Relaxed structures: La2RhGe

In La2RhGe, every Rh atom was replaced by Ru, Pt or Au. Each began in the structure of La2RhGe, and the atoms and the lattice relaxed within its symmetry.

La2RhGe (Amm2), relaxed in optB88-vdW (VASP):
{"group": "Amm2", "cell": {"a": 4.307, "b": 4.355, "c": 10.837}, "sites": [["Ge", "2b", 0.5, 0, 0.4284], ["La", "2a", 0, 0, 0.0032], ["La", "2b", 0.5, 0, 0.7211], ["Rh", "2a", 0, 0, 0.2771]]}

La2RhGe (Amm2), relaxed in rMS-RPBEl (VASP):
{"group": "Amm2", "cell": {"a": 4.267, "b": 4.361, "c": 10.874}, "sites": [["Ge", "2b", 0.5, 0, 0.424], ["La", "2a", 0, 0, 0.001], ["La", "2b", 0.5, 0, 0.7212], ["Rh", "2a", 0, 0, 0.2835]]}

La2RhGe (Amm2), relaxed in HSE06 (our DFT code):
{"group": "Amm2", "cell": {"a": 4.347, "b": 4.489, "c": 10.37}, "sites": [["Ge", "2b", 0.5, 0, 0.4229], ["La", "2a", 0, 0, 0.0102], ["La", "2b", 0.5, 0, 0.7204], ["Rh", "2a", 0, 0, 0.2763]]}

La2RhGe (Amm2), relaxed in HISS (our DFT code):
{"group": "Amm2", "cell": {"a": 4.364, "b": 4.525, "c": 10.273}, "sites": [["Ge", "2b", 0.5, 0, 0.4218], ["La", "2a", 0, 0, 0.0123], ["La", "2b", 0.5, 0, 0.7208], ["Rh", "2a", 0, 0, 0.2748]]}

La2RuGe (Amm2), relaxed in optB88-vdW (VASP):
{"group": "Amm2", "cell": {"a": 4.269, "b": 4.553, "c": 10.366}, "sites": [["Ge", "2b", 0.5, 0, 0.4218], ["La", "2a", 0, 0, 0.0156], ["La", "2b", 0.5, 0, 0.7222], ["Ru", "2a", 0, 0, 0.2703]]}

La2RuGe (Amm2), relaxed in r2SCAN (our DFT code):
{"group": "Amm2", "cell": {"a": 4.395, "b": 4.644, "c": 10.034}, "sites": [["Ge", "2b", 0.5, 0, 0.4172], ["La", "2a", 0, 0, 0.0267], ["La", "2b", 0.5, 0, 0.7223], ["Ru", "2a", 0, 0, 0.2636]]}

La2RuGe (Amm2), relaxed in rMS-RPBEl (VASP):
{"group": "Amm2", "cell": {"a": 4.256, "b": 4.605, "c": 10.237}, "sites": [["Ge", "2b", 0.5, 0, 0.4167], ["La", "2a", 0, 0, 0.0194], ["La", "2b", 0.5, 0, 0.7225], ["Ru", "2a", 0, 0, 0.2712]]}

La2RuGe (Amm2), relaxed in HSE06 (our DFT code):
{"group": "Amm2", "cell": {"a": 4.396, "b": 4.588, "c": 10.089}, "sites": [["Ge", "2b", 0.5, 0, 0.4193], ["La", "2a", 0, 0, 0.0277], ["La", "2b", 0.5, 0, 0.7229], ["Ru", "2a", 0, 0, 0.2599]]}

La2RuGe (Amm2), relaxed in HISS (our DFT code):
{"group": "Amm2", "cell": {"a": 4.411, "b": 4.578, "c": 10.105}, "sites": [["Ge", "2b", 0.5, 0, 0.4202], ["La", "2a", 0, 0, 0.029], ["La", "2b", 0.5, 0, 0.7239], ["Ru", "2a", 0, 0, 0.2568]]}

La2PtGe (Amm2), relaxed in optB88-vdW (VASP):
{"group": "Amm2", "cell": {"a": 4.437, "b": 4.201, "c": 11.372}, "sites": [["Ge", "2b", 0.5, 0, 0.5617], ["La", "2a", 0, 0, 0.0023], ["La", "2b", 0.5, 0, 0.2768], ["Pt", "2a", 0, 0, 0.7293]]}

La2PtGe (Amm2), relaxed in r2SCAN (our DFT code):
{"group": "Amm2", "cell": {"a": 4.405, "b": 4.214, "c": 11.42}, "sites": [["Ge", "2b", 0.5, 0, 0.5656], ["La", "2a", 0, 0, 0.0021], ["La", "2b", 0.5, 0, 0.2761], ["Pt", "2a", 0, 0, 0.7264]]}

La2PtGe (Amm2), relaxed in rMS-RPBEl (VASP):
{"group": "Amm2", "cell": {"a": 4.346, "b": 4.236, "c": 11.335}, "sites": [["Ge", "2b", 0.5, 0, 0.5697], ["La", "2a", 0, 0, 0.0019], ["La", "2b", 0.5, 0, 0.2777], ["Pt", "2a", 0, 0, 0.7208]]}

La2PtGe (Amm2), relaxed in HSE06 (our DFT code):
{"group": "Amm2", "cell": {"a": 4.378, "b": 4.207, "c": 11.498}, "sites": [["Ge", "2b", 0.5, 0, 0.5676], ["La", "2a", 0, 0, 0.0033], ["La", "2b", 0.5, 0, 0.2765], ["Pt", "2a", 0, 0, 0.7228]]}

La2PtGe (Amm2), relaxed in HISS (our DFT code):
{"group": "Amm2", "cell": {"a": 4.384, "b": 4.208, "c": 11.511}, "sites": [["Ge", "2b", 0.5, 0, 0.5682], ["La", "2a", 0, 0, 0.004], ["La", "2b", 0.5, 0, 0.2764], ["Pt", "2a", 0, 0, 0.7216]]}

La2AuGe (Amm2), relaxed in optB88-vdW (VASP):
{"group": "Amm2", "cell": {"a": 4.555, "b": 4.294, "c": 11.37}, "sites": [["Au", "2a", 0, 0, 0.7274], ["Ge", "2b", 0.5, 0, 0.5565], ["La", "2a", 0, 0, 0.0076], ["La", "2b", 0.5, 0, 0.2787]]}

La2AuGe (Amm2), relaxed in r2SCAN (our DFT code):
{"group": "Amm2", "cell": {"a": 4.531, "b": 4.33, "c": 11.361}, "sites": [["Au", "2a", 0, 0, 0.7254], ["Ge", "2b", 0.5, 0, 0.5598], ["La", "2a", 0, 0, 0.0075], ["La", "2b", 0.5, 0, 0.2775]]}

La2AuGe (Amm2), relaxed in rMS-RPBEl (VASP):
{"group": "Amm2", "cell": {"a": 4.476, "b": 4.342, "c": 11.333}, "sites": [["Au", "2a", 0, 0, 0.7204], ["Ge", "2b", 0.5, 0, 0.5632], ["La", "2a", 0, 0, 0.0067], ["La", "2b", 0.5, 0, 0.28]]}

La2AuGe (Amm2), relaxed in HSE06 (our DFT code):
{"group": "Amm2", "cell": {"a": 4.509, "b": 4.342, "c": 11.396}, "sites": [["Au", "2a", 0, 0, 0.7225], ["Ge", "2b", 0.5, 0, 0.5621], ["La", "2a", 0, 0, 0.0073], ["La", "2b", 0.5, 0, 0.2783]]}

La2AuGe (Amm2), relaxed in HISS (our DFT code):
{"group": "Amm2", "cell": {"a": 4.508, "b": 4.351, "c": 11.412}, "sites": [["Au", "2a", 0, 0, 0.7219], ["Ge", "2b", 0.5, 0, 0.563], ["La", "2a", 0, 0, 0.0074], ["La", "2b", 0.5, 0, 0.2779]]}

La2AuGe (Amm2), held on the lattice of La2RhGe, relaxed in PBEsol (our DFT code):
{"group": "Amm2", "cell": {"a": 4.226, "b": 4.345, "c": 10.601}, "sites": [["Au", "2a", 0, 0, 0.28], ["Ge", "2b", 0.5, 0, 0.4358], ["La", "2a", 0, 0, 0.9973], ["La", "2b", 0.5, 0, 0.7168]]}

La2AuGe (Amm2), held on the lattice of La2RhGe, relaxed in optB88-vdW (VASP):
{"group": "Amm2", "cell": {"a": 4.307, "b": 4.355, "c": 10.837}, "sites": [["Au", "2a", 0, 0, 0.2754], ["Ge", "2b", 0.5, 0, 0.4408], ["La", "2a", 0, 0, 0.9946], ["La", "2b", 0.5, 0, 0.719]]}

La2AuGe (Amm2), held on the lattice of La2RhGe, relaxed in r2SCAN (our DFT code):
{"group": "Amm2", "cell": {"a": 4.327, "b": 4.404, "c": 10.672}, "sites": [["Au", "2a", 0, 0, 0.2769], ["Ge", "2b", 0.5, 0, 0.4384], ["La", "2a", 0, 0, 0.9942], ["La", "2b", 0.5, 0, 0.7203]]}

La2AuGe (Amm2), held on the lattice of La2RhGe, relaxed in rMS-RPBEl (VASP):
{"group": "Amm2", "cell": {"a": 4.268, "b": 4.365, "c": 10.853}, "sites": [["Au", "2a", 0, 0, 0.281], ["Ge", "2b", 0.5, 0, 0.4346], ["La", "2a", 0, 0, 0.9973], ["La", "2b", 0.5, 0, 0.7169]]}

La2AuGe (Amm2), held on the lattice of La2RhGe, relaxed in HSE06 (our DFT code):
{"group": "Amm2", "cell": {"a": 4.346, "b": 4.489, "c": 10.371}, "sites": [["Au", "2a", 0, 0, 0.2797], ["Ge", "2b", 0.5, 0, 0.436], ["La", "2a", 0, 0, 0.9936], ["La", "2b", 0.5, 0, 0.7204]]}

La2AuGe (Amm2), held on the lattice of La2RhGe, relaxed in HISS (our DFT code):
{"group": "Amm2", "cell": {"a": 4.365, "b": 4.525, "c": 10.272}, "sites": [["Au", "2a", 0, 0, 0.2809], ["Ge", "2b", 0.5, 0, 0.4349], ["La", "2a", 0, 0, 0.9928], ["La", "2b", 0.5, 0, 0.7212]]}
